Computed properties of Be2Cd2SeTe3 (R3m)

This crystal was derived from Mg2Cd2SeTe3 (R3m; itself made from CdTe by substitution) by replacing Mg by Be.

Method
PBE: plane-wave DFT (VASP), gave the structure
PET-MAD-S 1.6: machine-learned potential, relaxed for itself
SCAN: meta-GGA DFT (VASP), relaxed for itself

Computing times, on virtual CPUs of a shared server
Method | k-points | One run
PBE (VASP) | 7×7×7 | 3.1 min on 1 CPU
SCAN (VASP) | 7×7×7 | 2.9 min on 12 CPUs
PET-MAD-S 1.6 | n/a | under 1 s on 1 CPU
One run is the wall time to compute the 8-atom cell from scratch, at fixed geometry with those k-points, plus any analysis of its bands, orbitals and charges, which differs between methods.

Spin-orbit coupling is left out of the properties listed below, though the crystal holds Te.

Structure
data_Be2Cd2SeTe3
_symmetry_space_group_name_H-M 'R3m'
_symmetry_Int_Tables_number 160
_cell_length_a 4.249
_cell_length_b 4.249
_cell_length_c 42.35
_cell_angle_alpha 90
_cell_angle_beta 90
_cell_angle_gamma 120
loop_
_atom_site_label
_atom_site_fract_x
_atom_site_fract_y
_atom_site_fract_z
Be1 0 0 0.0015
Be2 0 0 0.4958
Se1 0 0 0.4436
Cd1 0 0 0.2466
Cd2 0 0 0.7524
Te1 0 0 0.9442
Te2 0 0 0.1802
Te3 0 0 0.6855

Properties
Band gap (eV): PBE gives 0.84, SCAN gives 1.22
Formation energy (eV/atom): PBE gives −0.398, PET-MAD-S 1.6 gives −0.540
Volume per atom (Å³): PBE gives 27.59, PET-MAD-S 1.6 gives 27.04, SCAN gives 26.84
Bulk modulus (GPa): PBE gives 45, PET-MAD-S 1.6 gives 47
Harmonic-mean electron mass (m_e): PBE gives 0.126
Harmonic-mean hole mass (m_e): PBE gives 0.32
Shear modulus (GPa): PBE gives 22, PET-MAD-S 1.6 gives 23

In PBE the gap is direct; the valence edge is mainly Te p.

Stability
At 0 K, PBE finds no imaginary vibration at the zone centre.